Relaxed structures: Ge2SiN4

Biaxial strain was applied to Ge2SiN4 in the (010) plane. Positive strain is tensile. Indices refer to the conventional cell of the ordered crystal (Cc). On the cubic axes of the simpler crystal in which Si and Ge aren't told apart, (010) is of the type {110}. The atoms and the rest of the lattice relaxed, so that the only stress is the imposed one.

Ge2SiN4 (Cc), -1.5% biaxial strain in the (010) plane, relaxed in PBEsol (GPAW):
{"group": "Cc", "cell": {"a": 6.652, "b": 9.578, "c": 5.719, "beta": 125.4}, "sites": [["Ge", "4a", 0.2446, 0.1252, 0.7438], ["Ge", "4a", 0.4444, 0.1862, 0.3865], ["N", "4a", 0.0078, 0.4968, 0.4501], ["N", "4a", 0.2305, 0.2242, 0.006], ["N", "4a", 0.3023, 0.2599, 0.5568], ["N", "4a", 0.4604, 0.4775, 0.9863], ["Si", "4a", 0.3099, 0.4389, 0.6205]]}

Ge2SiN4 (Cc), -3% biaxial strain in the (010) plane, relaxed in PBEsol (GPAW):
{"group": "Cc", "cell": {"a": 6.551, "b": 9.665, "c": 5.632, "beta": 125.4}, "sites": [["Ge", "4a", 0.242, 0.1259, 0.7433], ["Ge", "4a", 0.4468, 0.184, 0.3902], ["N", "4a", 0.0057, 0.4962, 0.4507], ["N", "4a", 0.2355, 0.2275, 0.0088], ["N", "4a", 0.2983, 0.2603, 0.5539], ["N", "4a", 0.4624, 0.4798, 0.9849], ["Si", "4a", 0.3093, 0.4375, 0.6182]]}

Ge2SiN4 (Cc), -4.5% biaxial strain in the (010) plane, relaxed in PBEsol (GPAW):
{"group": "Cc", "cell": {"a": 6.449, "b": 9.748, "c": 5.545, "beta": 125.4}, "sites": [["Ge", "4a", 0.2382, 0.1267, 0.7428], ["Ge", "4a", 0.4499, 0.1816, 0.3951], ["N", "4a", 0.0033, 0.4953, 0.451], ["N", "4a", 0.2421, 0.2314, 0.0129], ["N", "4a", 0.2935, 0.2605, 0.5503], ["N", "4a", 0.4646, 0.4825, 0.9828], ["Si", "4a", 0.3084, 0.4359, 0.6151]]}

Ge2SiN4 (Cc), -4.5% biaxial strain in the (010) plane, other dimensions held, relaxed in PBEsol (GPAW):
{"group": "Cc", "cell": {"a": 6.449, "b": 9.491, "c": 5.545, "beta": 125.4}, "sites": [["Ge", "4a", 0.2392, 0.1261, 0.7428], ["Ge", "4a", 0.4482, 0.1838, 0.3929], ["N", "4a", 0.0046, 0.4956, 0.4615], ["N", "4a", 0.2455, 0.2352, 0.0115], ["N", "4a", 0.2858, 0.2601, 0.5415], ["N", "4a", 0.4683, 0.4863, 0.9833], ["Si", "4a", 0.3084, 0.4376, 0.6166]]}
